Relaxed structures: ZrMo3N4

The Zr and Mo atoms of ZrMo3N4 were arranged in different patterns on the sites that they share. All patterns used one cell of 16 atoms with 8 of these sites, and the atoms and the lattice relaxed.

ZrMo3N4 (P-3m1), relaxed in r2SCAN+rVV10:
{"group": "P-3m1", "cell": {"a": 2.893, "c": 11.502}, "sites": [["Mo", "1b", 0, 0, 0.5], ["Mo", "2c", 0, 0, 0.2556], ["N", "2d", "1/3", "2/3", 0.3789], ["N", "2d", "1/3", "2/3", 0.8633], ["Zr", "1a", 0, 0, 0]]}

ZrMo3N4 (P-3m1), P3m1 order with 12% unlike pairs, relaxed in r2SCAN:
{"group": "P-3m1", "cell": {"a": 2.9, "c": 11.518}, "sites": [["Mo", "1a", 0, 0, 0], ["Mo", "2c", 0, 0, 0.2444], ["N", "2d", "1/3", "2/3", 0.1211], ["N", "2d", "1/3", "2/3", 0.6367], ["Zr", "1b", 0, 0, 0.5]]}

ZrMo3N4 (P-3m1), P3m1 order with 12% unlike pairs, relaxed in PBEsol:
{"group": "P-3m1", "cell": {"a": 2.877, "c": 11.465}, "sites": [["Mo", "1b", 0, 0, 0.5], ["Mo", "2c", 0, 0, 0.2556], ["N", "2d", "1/3", "2/3", 0.137], ["N", "2d", "1/3", "2/3", 0.6212], ["Zr", "1a", 0, 0, 0]]}

ZrMo3N4 (P-3m1), P3m1 order with 12% unlike pairs, relaxed in r2SCAN+rVV10:
{"group": "P-3m1", "cell": {"a": 2.893, "c": 11.502}, "sites": [["Mo", "1b", 0, 0, 0.5], ["Mo", "2c", 0, 0, 0.2556], ["N", "2d", "1/3", "2/3", 0.1367], ["N", "2d", "1/3", "2/3", 0.6211], ["Zr", "1a", 0, 0, 0]]}

ZrMo3N4 (P-6m2), P3m1 order with 6% unlike pairs, unstable to distortion according to a learned potential, relaxed in r2SCAN:
{"group": "P-6m2", "cell": {"a": 2.913, "c": 22.898}, "sites": [["Mo", "2g", 0, 0, 0.1938], ["Mo", "2g", 0, 0, 0.3165], ["Mo", "2g", 0, 0, 0.4388], ["N", "1c", "1/3", "2/3", 0], ["N", "1d", "1/3", "2/3", 0.5], ["N", "2h", "1/3", "2/3", 0.2562], ["N", "2i", "2/3", "1/3", 0.1344], ["N", "2i", "2/3", "1/3", 0.3778], ["Zr", "2g", 0, 0, 0.0656]]}

ZrMo3N4 (P-6m2), P3m1 order with 6% unlike pairs, unstable to distortion according to a learned potential, relaxed in PBEsol:
{"group": "P-6m2", "cell": {"a": 2.889, "c": 22.818}, "sites": [["Mo", "2g", 0, 0, 0.1939], ["Mo", "2g", 0, 0, 0.3166], ["Mo", "2g", 0, 0, 0.4389], ["N", "1c", "1/3", "2/3", 0], ["N", "1d", "1/3", "2/3", 0.5], ["N", "2h", "1/3", "2/3", 0.2563], ["N", "2i", "2/3", "1/3", 0.1348], ["N", "2i", "2/3", "1/3", 0.3779], ["Zr", "2g", 0, 0, 0.0656]]}

ZrMo3N4 (P-6m2), P3m1 order with 6% unlike pairs, unstable to distortion according to a learned potential, relaxed in r2SCAN+rVV10:
{"group": "P-6m2", "cell": {"a": 2.905, "c": 22.875}, "sites": [["Mo", "2g", 0, 0, 0.1938], ["Mo", "2g", 0, 0, 0.3165], ["Mo", "2g", 0, 0, 0.4388], ["N", "1c", "1/3", "2/3", 0], ["N", "1d", "1/3", "2/3", 0.5], ["N", "2h", "1/3", "2/3", 0.2562], ["N", "2i", "2/3", "1/3", 0.1344], ["N", "2i", "2/3", "1/3", 0.3778], ["Zr", "2g", 0, 0, 0.0656]]}
